Relaxed structures: TiSiC2

Biaxial strain was applied to TiSiC2 in the (0001) plane. Positive strain is tensile. Indices refer to the conventional cell of the ordered crystal (P63mc). The atoms and the rest of the lattice relaxed, so that the only stress is the imposed one.

TiSiC2 (P63mc), -1% biaxial strain in the (0001) plane, relaxed in PBEsol (VASP):
{"group": "P6_3mc", "cell": {"a": 3.189, "c": 10.39}, "sites": [["C", "2a", 0, 0, 0.4893], ["C", "2b", "1/3", "2/3", 0.2571], ["Si", "2b", "1/3", "2/3", 0.4379], ["Ti", "2a", 0, 0, 0.1917]]}

TiSiC2 (P63mc), -2% biaxial strain in the (0001) plane, relaxed in PBEsol (VASP):
{"group": "P6_3mc", "cell": {"a": 3.157, "c": 10.489}, "sites": [["C", "2a", 0, 0, 0.4898], ["C", "2b", "1/3", "2/3", 0.2584], ["Si", "2b", "1/3", "2/3", 0.4377], ["Ti", "2a", 0, 0, 0.1902]]}

TiSiC2 (P63mc), -3% biaxial strain in the (0001) plane, relaxed in PBEsol (VASP):
{"group": "P6_3mc", "cell": {"a": 3.125, "c": 10.581}, "sites": [["C", "2a", 0, 0, 0.4902], ["C", "2b", "1/3", "2/3", 0.2596], ["Si", "2b", "1/3", "2/3", 0.4374], ["Ti", "2a", 0, 0, 0.1888]]}

TiSiC2 (P63mc), -3% biaxial strain in the (0001) plane, other dimensions held, relaxed in PBEsol (VASP):
{"group": "P6_3mc", "cell": {"a": 3.125, "c": 10.286}, "sites": [["C", "2a", 0, 0, 0.4894], ["C", "2b", "1/3", "2/3", 0.258], ["Si", "2b", "1/3", "2/3", 0.4382], ["Ti", "2a", 0, 0, 0.1904]]}
